Relaxed structures: Ti3FeRh2

In Ti3FeRh2, a fraction x of the Fe atoms was replaced by Ru. Every composition used one cell of 12 atoms with 2 of these sites, and the atoms and the lattice relaxed.

Ti3FeRh2 (P4/mmm), relaxed in HSEsol:
{"group": "P4/mmm", "cell": {"a": 2.902, "c": 9.737}, "sites": [["Fe", "1d", 0.5, 0.5, 0.5], ["Rh", "2h", 0.5, 0.5, 0.1888], ["Ti", "1a", 0, 0, 0], ["Ti", "2g", 0, 0, 0.3489]]}

Ti6FeRuRh4 (I4/mmm), relaxed in PBEsol:
{"group": "I4/mmm", "cell": {"a": 4.176, "c": 19.368}, "sites": [["Fe", "2a", 0, 0, 0], ["Rh", "4e", 0, 0, 0.1618], ["Rh", "4e", 0, 0, 0.3377], ["Ru", "2b", 0, 0, 0.5], ["Ti", "4d", 0, 0.5, 0.25], ["Ti", "8g", 0, 0.5, 0.0781]]}

Ti6FeRuRh4 (I4/mmm), relaxed in r2SCAN+rVV10:
{"group": "I4/mmm", "cell": {"a": 4.194, "c": 19.424}, "sites": [["Fe", "2a", 0, 0, 0], ["Rh", "4e", 0, 0, 0.161], ["Rh", "4e", 0, 0, 0.3381], ["Ru", "2b", 0, 0, 0.5], ["Ti", "4d", 0, 0.5, 0.25], ["Ti", "8g", 0, 0.5, 0.0783]]}

Ti6FeRuRh4 (I4/mmm), relaxed in HSEsol:
{"group": "I4/mmm", "cell": {"a": 4.147, "c": 19.518}, "sites": [["Fe", "2a", 0, 0, 0], ["Rh", "4e", 0, 0, 0.1555], ["Rh", "4e", 0, 0, 0.3417], ["Ru", "2b", 0, 0, 0.5], ["Ti", "4d", 0, 0.5, 0.25], ["Ti", "8g", 0, 0.5, 0.0778]]}

Ti6FeRuRh4 (I4/mmm), relaxed in HSE06:
{"group": "I4/mmm", "cell": {"a": 4.18, "c": 19.695}, "sites": [["Fe", "2a", 0, 0, 0], ["Rh", "4e", 0, 0, 0.1549], ["Rh", "4e", 0, 0, 0.3416], ["Ru", "2b", 0, 0, 0.5], ["Ti", "4d", 0, 0.5, 0.25], ["Ti", "8g", 0, 0.5, 0.0778]]}

Ti3RuRh2 (P4/mmm), relaxed in r2SCAN+rVV10:
{"group": "P4/mmm", "cell": {"a": 3.095, "c": 9.077}, "sites": [["Rh", "2h", 0.5, 0.5, 0.1652], ["Ru", "1d", 0.5, 0.5, 0.5], ["Ti", "1a", 0, 0, 0], ["Ti", "2g", 0, 0, 0.3357]]}

Ti3RuRh2 (P4/mmm), relaxed in HSEsol:
{"group": "P4/mmm", "cell": {"a": 3.08, "c": 8.95}, "sites": [["Rh", "2h", 0.5, 0.5, 0.1641], ["Ru", "1d", 0.5, 0.5, 0.5], ["Ti", "1a", 0, 0, 0], ["Ti", "2g", 0, 0, 0.3354]]}
